TaNb5P6 (Amm2)

TaNb5P6 was built from TaMo5P6 (Amm2; itself made from MoP by substitution) by replacing Mo by Nb.

The geometry is from PBE (GPAW, 500 eV cutoff) under symmetry constraints. Values from the machine-learned potential PET-OMat-S follow a separate relaxation.

Computing times, on virtual CPUs of a shared server
Method | k-points | One run
PBE (GPAW) | 9×5×9 | 4.7 min on 8 CPUs
PET-OMat-S | n/a | under 1 s on 1 CPU
One run is the wall time to compute the 12-atom cell from scratch, at fixed geometry with those k-points, plus any analysis of its bands, orbitals and charges, which differs between methods.

The density of states is a broadened average over interpolated bands, and can be 20% or more from the value at the Fermi level itself. The formation energy's elemental references include orthorhombic P.

Property | PBE | PET-OMat-S
Formation energy (eV/atom) | −1.026 | −0.981
Volume per atom (Å³) | 16.01 | 16.16
Bulk modulus (GPa) | n/a | 188
Density of states within 0.4 eV of E_F (states/eV per atom) | 0.29 | n/a

It has no band gap in PBE, and the states at the Fermi level are mainly Nb d.

At 0 K, PET-OMat-S finds no imaginary vibration in a supercell of 24 atoms.

The crystal is orthorhombic, Amm2 (No. 38), with a = 6.674 Å, b = 3.327 Å, c = 17.301 Å. Its sites are P 4c (0.250, 0, 0.4445), 4c (0.250, 0, 0.1111), 4c (1/4, 0, 0.7777); Nb 2a (0, 0, 0.0001), 2b (1/2, 0, 0.9999), 2a (0, 0, 2/3), 2b (1/2, 0, 0.6665), 2a (0, 0, 0.3333); Ta 2b (1/2, 0, 0.3336).